Relaxed structures: CdMnTe2

In CdMnTe2, every Mn atom was replaced by Mg or Hg. Each began in the structure of CdMnTe2, and the atoms and the lattice relaxed within its symmetry.

CdMnTe2 (Pmmm), spin-polarized, unstable to distortion according to a learned potential, relaxed in PBEsol (VASP):
{"group": "Pmmm", "cell": {"a": 4.121, "b": 4.147, "c": 5.889}, "sites": [["Cd", "1h", 0.5, 0.5, 0.5], ["Mn", "1a", 0, 0, 0], ["Te", "1c", 0, 0, 0.5], ["Te", "1f", 0.5, 0.5, 0]]}

CdMnTe2 (Pmmm), spin-polarized, unstable to distortion according to a learned potential, relaxed in PW91 (SIESTA):
{"group": "Pmmm", "cell": {"a": 4.221, "b": 4.245, "c": 6.016}, "sites": [["Cd", "1h", 0.5, 0.5, 0.5], ["Mn", "1a", 0, 0, 0], ["Te", "1c", 0, 0, 0.5], ["Te", "1f", 0.5, 0.5, 0]]}

CdMgTe2 (started in P4/mmm), relaxed in PW91 (SIESTA):
{"group": "Pmmm", "cell": {"a": 4.296, "b": 4.298, "c": 6.086}, "sites": [["Cd", "1h", 0.5, 0.5, 0.5], ["Mg", "1a", 0, 0, 0], ["Te", "1c", 0, 0, 0.5], ["Te", "1f", 0.5, 0.5, 0]]}

CdHgTe2 (started in P4/mmm), unstable to distortion according to a learned potential, relaxed in PW91 (SIESTA):
{"group": "Pmmm", "cell": {"a": 4.334, "b": 4.337, "c": 6.126}, "sites": [["Cd", "1h", 0.5, 0.5, 0.5], ["Hg", "1a", 0, 0, 0], ["Te", "1c", 0, 0, 0.5], ["Te", "1f", 0.5, 0.5, 0]]}

CdMgTe2 (Pmmm), held on the lattice of CdMnTe2, relaxed in PBEsol (VASP):
{"group": "Pmmm", "cell": {"a": 4.121, "b": 4.147, "c": 5.889}, "sites": [["Cd", "1h", 0.5, 0.5, 0.5], ["Mg", "1a", 0, 0, 0], ["Te", "1c", 0, 0, 0.5], ["Te", "1f", 0.5, 0.5, 0]]}

CdMgTe2 (Pmmm), held on the lattice of CdMnTe2, relaxed in PW91 (SIESTA):
{"group": "Pmmm", "cell": {"a": 4.221, "b": 4.245, "c": 6.016}, "sites": [["Cd", "1h", 0.5, 0.5, 0.5], ["Mg", "1a", 0, 0, 0], ["Te", "1c", 0, 0, 0.5], ["Te", "1f", 0.5, 0.5, 0]]}
